Relaxed structures: LaBi2Sb2

Films of LaBi2Sb2 with (100) faces were cut to different thicknesses. Each has the bulk's composition, and bare surfaces. Indices refer to the conventional cell of the ordered crystal (Cmcm). The in-plane lattice was held at the bulk's, and all atoms relaxed.

The (100) surface of LaBi2Sb2 (Cmcm), 4.5 Å film, relaxed in PBEsol:
20
Lattice="27.4468 0 0 0 4.7362 0 0 0 15.2399" pbc="T T F"
Sb 3.486 1.184 6.317
Sb 23.961 3.552 6.317
Bi 15.507 1.184 6.477
Bi 11.939 3.552 6.477
Sb 20.555 1.184 6.707
Bi 25.975 1.184 6.698
Bi 1.471 3.552 6.698
Sb 6.892 3.552 6.707
La 9.392 1.184 6.828
La 18.054 3.552 6.828
La 23.116 1.184 8.412
La 4.331 3.552 8.412
Sb 6.832 1.184 8.533
Bi 12.252 1.184 8.542
Bi 15.195 3.552 8.542
Sb 20.615 3.552 8.533
Bi 1.784 1.184 8.763
Bi 25.663 3.552 8.763
Sb 17.21 1.184 8.922
Sb 10.237 3.552 8.922

The (100) surface of LaBi2Sb2 (Cmcm), 6.7 Å film, relaxed in PBEsol:
30
Lattice="27.4468 0 0 0 4.7362 0 0 0 17.4797" pbc="T T F"
Bi 25.883 1.184 6.309
Bi 1.564 3.552 6.309
Sb 3.485 1.184 6.42
Sb 23.962 3.552 6.42
Bi 15.76 1.184 6.538
Bi 11.687 3.552 6.538
La 9.231 1.184 6.672
Sb 20.586 1.184 6.65
Sb 6.861 3.552 6.65
La 18.216 3.552 6.672
Bi 1.37 1.184 8.74
Sb 6.701 1.184 8.74
Bi 12.401 1.184 8.74
Sb 17.935 1.184 8.74
La 23.148 1.184 8.74
La 4.299 3.552 8.74
Sb 9.512 3.552 8.74
Bi 15.046 3.552 8.74
Sb 20.746 3.552 8.74
Bi 26.077 3.552 8.74
La 9.231 1.184 10.808
Sb 20.586 1.184 10.829
Sb 6.861 3.552 10.829
La 18.216 3.552 10.808
Bi 15.76 1.184 10.942
Bi 11.687 3.552 10.942
Sb 3.485 1.184 11.06
Sb 23.962 3.552 11.06
Bi 25.883 1.184 11.171
Bi 1.564 3.552 11.171

The (100) surface of LaBi2Sb2 (Cmcm), 9.0 Å film, relaxed in PBEsol:
40
Lattice="27.4468 0 0 0 4.7362 0 0 0 19.7196" pbc="T T F"
Bi 16.316 1.184 5.783
Bi 11.131 3.552 5.783
La 8.825 1.184 6.433
La 18.622 3.552 6.433
Sb 3.291 1.184 6.898
Sb 21.052 1.184 6.899
Bi 26.061 1.184 6.885
Bi 1.386 3.552 6.885
Sb 6.395 3.552 6.899
Sb 24.155 3.552 6.898
Bi 12.467 1.184 7.832
Bi 14.979 3.552 7.832
Sb 17.807 1.184 8.338
Sb 9.639 3.552 8.338
Sb 6.633 1.184 8.771
Sb 20.814 3.552 8.771
La 23.335 1.184 9.18
La 4.112 3.552 9.18
Bi 1.383 1.184 9.497
Bi 26.064 3.552 9.497
Bi 15.106 1.184 10.222
Bi 12.34 3.552 10.222
La 9.611 1.184 10.54
La 17.836 3.552 10.54
Sb 20.356 1.184 10.948
Sb 7.091 3.552 10.948
Sb 4.084 1.184 11.382
Sb 23.363 3.552 11.382
Bi 26.191 1.184 11.887
Bi 1.256 3.552 11.887
Sb 7.329 1.184 12.821
Bi 12.338 1.184 12.835
Sb 17.015 1.184 12.822
Sb 10.432 3.552 12.822
Bi 15.109 3.552 12.835
Sb 20.118 3.552 12.821
La 22.548 1.184 13.286
La 4.899 3.552 13.286
Bi 2.593 1.184 13.936
Bi 24.854 3.552 13.936
